Relaxed structures: ZrSnSe3Te

Biaxial strain was applied to a sheet of ZrSnSe3Te in its plane. Positive strain is tensile. Only the atoms relaxed in the strained cells.

A sheet of ZrSnSe3Te, -1.5% biaxial strain in its plane, relaxed in PBEsol:
6
Lattice="3.68 0 0 0 6.7293 0 0 0 16.5639" pbc="T T F"
Se 0 4.562 6.451
Se 1.84 1.066 6.677
Zr 1.84 3.419 7.866
Sn 0 0.022 8.372
Se 1.84 5.351 9.765
Te 0 2.404 9.971

A sheet of ZrSnSe3Te, +1.5% biaxial strain in its plane, relaxed in PBEsol:
6
Lattice="3.7921 0 0 0 6.9343 0 0 0 16.5639" pbc="T T F"
Se 0 4.671 6.491
Se 1.896 1.094 6.735
Zr 1.896 3.52 7.84
Sn 0 0.045 8.403
Se 1.896 5.511 9.706
Te 0 2.494 9.927

A sheet of ZrSnSe3Te, +3% biaxial strain in its plane, relaxed in PBEsol:
6
Lattice="3.8481 0 0 0 7.0367 0 0 0 16.5639" pbc="T T F"
Se 0 4.707 6.508
Se 1.924 1.113 6.762
Zr 1.924 3.571 7.833
Sn 0 0.065 8.415
Se 1.924 5.598 9.674
Te 0 2.539 9.91
